Relaxed structures: In7AlP2Sb6

In In7AlP2Sb6, one P atom in 4 (next to 4 In) was replaced by Se or Sn. All runs used one cell of 32 atoms, in which the atoms and the lattice relaxed.

In7AlP2Sb6 (Pm), relaxed in r2SCAN+rVV10:
{"group": "Pm", "cell": {"a": 8.93, "b": 4.466, "c": 12.633, "beta": 90.18}, "sites": [["Al", "1a", 0.9817, 0, 0.9929], ["In", "1a", 0.0152, 0, 0.4928], ["In", "1a", 0.4835, 0, 0.4942], ["In", "1a", 0.5154, 0, 0.9935], ["In", "1b", 0.2446, 0.5, 0.258], ["In", "1b", 0.2494, 0.5, 0.7542], ["In", "1b", 0.7547, 0.5, 0.2464], ["In", "1b", 0.7568, 0.5, 0.7663], ["P", "1a", 0.248, 0, 0.3716], ["P", "1a", 0.7608, 0, 0.8807], ["Sb", "1a", 0.2391, 0, 0.8838], ["Sb", "1a", 0.7496, 0, 0.3755], ["Sb", "1b", 0.0007, 0.5, 0.6245], ["Sb", "1b", 0.4982, 0.5, 0.125], ["Sb", "1b", 0.503, 0.5, 0.629], ["Sb", "1b", 0.9992, 0.5, 0.1116]]}

Se substituting for P (next to 4 In) in In7AlP2Sb6 (Pm), 1 in 4, relaxed in r2SCAN:
32
Lattice="0 9.0759 0 -8.9916 -4.5379 -0.0027 0.0039 -4.5379 12.7349" pbc="T T T"
In -4.34 0 0.087
Al -0.155 0 0.109
In -4.363 4.538 0.085
Al -0.176 4.538 0.114
Sb -6.835 0 1.485
P -2.134 0 1.516
Sb -6.836 4.538 1.499
P -2.151 4.538 1.514
In -2.184 2.27 2.925
In -2.184 6.806 2.925
In -6.754 -2.262 3.123
In -6.754 2.262 3.123
Sb -4.451 -2.304 4.698
Sb -4.451 2.304 4.698
Sb -0.003 2.235 4.766
Sb -0.003 6.841 4.766
In -8.973 0 6.345
In -4.502 0 6.315
In -4.618 -4.538 6.444
In -8.855 -4.538 6.465
P -6.746 -4.538 7.985
Se -6.752 0 7.99
Sb -2.229 0 7.989
Sb -2.248 4.538 7.994
In -6.811 -6.675 9.516
In -6.811 -2.401 9.516
In -2.216 -2.267 9.614
In -2.216 2.267 9.614
Sb -4.512 -2.271 11.167
Sb -4.512 2.271 11.167
Sb -0.027 -2.263 11.349
Sb -0.027 2.263 11.349

Se substituting for P (next to 4 In) in In7AlP2Sb6 (Pm), 1 in 4, relaxed in PBEsol:
32
Lattice="0 9.02 0 -8.9522 -4.51 -0.0044 0.0062 -4.51 12.6585" pbc="T T T"
In -4.317 0 0.086
Al -0.16 0 0.109
In -4.34 4.51 0.089
Al -0.179 4.51 0.113
Sb -6.802 0 1.464
P -2.133 0 1.515
Sb -6.805 4.51 1.483
P -2.147 4.51 1.514
In -2.173 2.256 2.916
In -2.173 6.764 2.916
In -6.721 -2.246 3.097
In -6.721 2.246 3.097
Sb -4.432 -2.292 4.668
Sb 0.001 2.222 4.734
Sb -4.432 2.292 4.668
Sb 0.001 6.798 4.734
In -8.927 0 6.31
In -4.489 0 6.279
In -8.817 -4.51 6.425
In -4.604 -4.51 6.407
P -6.721 -4.51 7.934
Se -6.719 0 7.944
Sb -2.221 0 7.935
Sb -2.24 4.51 7.94
In -6.776 -6.635 9.458
In -6.776 -2.384 9.458
In -2.202 -2.254 9.553
In -2.202 2.254 9.553
Sb -4.487 -2.256 11.099
Sb -4.487 2.256 11.099
Sb -0.022 -2.25 11.279
Sb -0.022 2.25 11.279

Se substituting for P (next to 4 In) in In7AlP2Sb6 (Pm), 1 in 4, relaxed in r2SCAN+rVV10:
32
Lattice="0 9.0346 0 -8.9478 -4.5173 -0.0034 0.0049 -4.5173 12.6657" pbc="T T T"
In -4.317 0 0.088
Al -0.154 0 0.106
In -4.34 4.517 0.086
Al -0.175 4.517 0.112
Sb -6.8 0 1.475
P -2.124 0 1.512
Sb -6.802 4.517 1.49
P -2.141 4.517 1.509
In -2.173 2.259 2.909
In -2.173 6.775 2.909
In -6.718 -2.251 3.105
In -6.718 2.251 3.105
Sb -4.426 -2.294 4.673
Sb -0.004 2.225 4.74
Sb -4.426 2.294 4.673
Sb -0.004 6.81 4.74
In -8.925 0 6.311
In -4.484 0 6.282
In -8.811 -4.517 6.43
In -4.595 -4.517 6.409
P -6.712 -4.517 7.941
Sb -2.22 0 7.943
Se -6.717 0 7.95
Sb -2.236 4.517 7.95
In -6.779 -6.646 9.458
In -6.779 -2.388 9.458
In -2.206 -2.256 9.562
In -2.206 2.256 9.562
Sb -4.494 -2.261 11.106
Sb -4.494 2.261 11.106
Sb -0.024 -2.253 11.286
Sb -0.024 2.253 11.286

Sn substituting for P (next to 4 In) in In7AlP2Sb6 (Pm), 1 in 4, relaxed in r2SCAN:
32
Lattice="0 8.9672 0 -9.0276 -4.4836 -0.0145 0.0204 -4.4836 12.8382" pbc="T T T"
In -4.343 0 0.123
Al -0.157 0 0.097
In -4.378 4.484 0.07
Al -0.194 4.484 0.129
Sb -6.864 0 1.484
P -2.14 0 1.513
Sb -6.859 4.484 1.491
P -2.168 4.484 1.512
In -2.195 2.242 2.944
In -2.195 6.725 2.944
In -6.774 -2.235 3.177
In -6.774 2.235 3.177
Sb -4.44 -2.272 4.71
Sb -4.44 2.272 4.71
Sb -0.032 2.209 4.772
Sb -0.032 6.758 4.772
In -9.015 0 6.395
In -4.505 0 6.393
In -8.845 -4.484 6.517
In -4.67 -4.484 6.511
Sn -6.768 0 8.02
Sb -2.186 0 8.02
Sb -2.291 4.484 8.019
P -6.77 -4.484 8.069
In -6.819 -6.639 9.591
In -6.819 -2.328 9.591
In -2.2 -2.242 9.695
In -2.2 2.242 9.695
Sb -4.508 -2.273 11.252
Sb -4.508 2.273 11.252
Sb -0.004 -2.216 11.444
Sb -0.004 2.216 11.444

Sn substituting for P (next to 4 In) in In7AlP2Sb6 (Pm), 1 in 4, relaxed in PBEsol:
32
Lattice="0 8.9228 0 -8.9806 -4.4614 -0.013 0.0183 -4.4614 12.7664" pbc="T T T"
In -4.318 0 0.126
Al -0.159 0 0.098
In -4.354 4.461 0.069
Al -0.199 4.461 0.132
Sb -6.826 0 1.474
P -2.134 0 1.511
Sb -6.821 4.461 1.482
P -2.168 4.461 1.51
In -2.185 2.232 2.921
In -2.185 6.691 2.921
In -6.733 -2.224 3.162
In -6.733 2.224 3.162
Sb -4.411 -2.265 4.688
Sb -0.034 2.196 4.743
Sb -4.411 2.265 4.688
Sb -0.034 6.727 4.743
In -8.969 0 6.354
In -4.487 0 6.355
In -8.798 -4.461 6.482
In -4.65 -4.461 6.48
P -6.737 -4.461 8.028
Sn -6.736 0 7.981
Sb -2.18 0 7.973
Sb -2.277 4.461 7.974
In -6.787 -6.6 9.535
In -6.787 -2.323 9.535
In -2.188 -2.231 9.643
In -2.188 2.231 9.643
Sb -4.49 -2.264 11.187
Sb -4.49 2.264 11.187
Sb 0 -2.204 11.379
Sb 0 2.204 11.379

Sn substituting for P (next to 4 In) in In7AlP2Sb6 (Pm), 1 in 4, relaxed in r2SCAN+rVV10:
32
Lattice="0 8.9203 0 -8.987 -4.4602 -0.0145 0.0204 -4.4602 12.7755" pbc="T T T"
In -4.323 0 0.125
Al -0.155 0 0.095
In -4.359 4.46 0.072
Al -0.194 4.46 0.128
Sb -6.832 0 1.474
P -2.13 0 1.507
Sb -6.827 4.46 1.483
P -2.161 4.46 1.506
In -2.186 2.231 2.928
In -2.186 6.69 2.928
In -6.741 -2.222 3.165
In -6.741 2.222 3.165
Sb -4.416 -2.263 4.687
Sb -0.034 2.196 4.747
Sb -4.416 2.263 4.687
Sb -0.034 6.724 4.747
In -8.975 0 6.362
In -4.485 0 6.361
In -8.802 -4.46 6.486
In -4.651 -4.46 6.482
P -6.74 -4.46 8.033
Sn -6.738 0 7.98
Sb -2.177 0 7.978
Sb -2.281 4.46 7.978
In -6.79 -6.605 9.544
In -6.79 -2.316 9.544
In -2.191 -2.23 9.648
In -2.191 2.23 9.648
Sb -4.491 -2.261 11.196
Sb -4.491 2.261 11.196
Sb -0.002 -2.204 11.386
Sb -0.002 2.204 11.386
